Relaxed structures: SnSi5C6

In SnSi5C6, one Si atom in 10 (site 3 of 5) was replaced by B or Al. All runs used one cell of 24 atoms, in which the atoms and the lattice relaxed.

SnSi5C6 (Cm), relaxed in PBEsol (GPAW):
{"group": "Cm", "cell": {"a": 16.46, "b": 3.152, "c": 5.188, "beta": 90.11}, "sites": [["C", "2a", 0.055, 0.5, 0.6312], ["C", "2a", 0.0997, 0, 0.134], ["C", "2a", 0.2215, 0, 0.5857], ["C", "2a", 0.2902, 0.5, 0.1393], ["C", "2a", 0.39, 0.5, 0.6304], ["C", "2a", 0.4446, 0, 0.1291], ["Si", "2a", 0.051, 0.5, 0.0039], ["Si", "2a", 0.1081, 0, 0.4996], ["Si", "2a", 0.2807, 0.5, 0.4942], ["Si", "2a", 0.393, 0.5, 0.0032], ["Si", "2a", 0.4446, 0, 0.5029], ["Sn", "2a", 0.2216, 0, 0.9964]]}

B substituting for Si (site 3 of 5) in SnSi5C6 (Cm), 1 in 10, relaxed in PBEsol (GPAW):
24
Lattice="0.0056 -3.0982 5.1645 -0.0034 -3.0992 -5.1652 8.1645 1.5465 0.0073" pbc="T T T"
C 1.913 -3.098 -3.205
C 4.486 -1.647 -2.988
Si 0.931 -1.564 -2.604
Si 6.364 -1.571 -2.57
B 3.558 -3.1 -2.532
C 3.42 -3.1 -0.896
C 0.913 -4.66 -0.67
C 6.531 -1.553 -0.686
C 0.911 -1.537 -0.673
C 3.412 -0.002 -0.737
Si 1.765 -3.098 -0.048
Si 7.331 -3.102 0
Si 1.758 0.001 0.046
Si 7.331 -0.001 -0.003
Sn 4.546 -4.636 0.057
Sn 4.546 -1.563 0.058
C 1.812 -3.1 1.875
C 7.257 -3.107 1.917
C 7.29 0.003 1.914
C 4.492 -1.455 2.177
Si 3.575 -3.102 2.597
Si 0.948 -1.536 2.562
Si 6.376 -1.533 2.594
C 6.534 -1.55 4.477

Al substituting for Si (site 3 of 5) in SnSi5C6 (Cm), 1 in 10, relaxed in PBEsol (GPAW):
24
Lattice="-0.0043 -3.1482 5.2053 0.0061 -3.1488 -5.2057 8.3074 1.572 -0.0081" pbc="T T T"
C 1.729 -3.152 -3.324
C 4.694 -1.513 -3.064
Al 3.614 -3.151 -2.609
Si 0.918 -1.586 -2.628
Si 6.528 -1.562 -2.613
C 0.92 -4.715 -0.685
C 3.464 -3.15 -0.67
C 0.92 -1.582 -0.682
C 6.661 -1.574 -0.71
C 3.47 -0.001 -0.729
Sn 4.657 -4.717 0.03
Si 1.771 -3.148 0.011
Si 7.47 -3.147 -0.02
Sn 4.655 -1.581 0.03
Si 1.75 0 -0.01
Si 7.467 -0.004 -0.019
C 1.818 -3.148 1.942
C 7.414 -3.14 1.912
C 7.38 -0.012 1.914
C 4.684 -1.637 2.142
Si 3.647 -3.149 2.615
Si 0.901 -1.564 2.576
Si 6.514 -1.591 2.596
C 6.659 -1.578 4.499
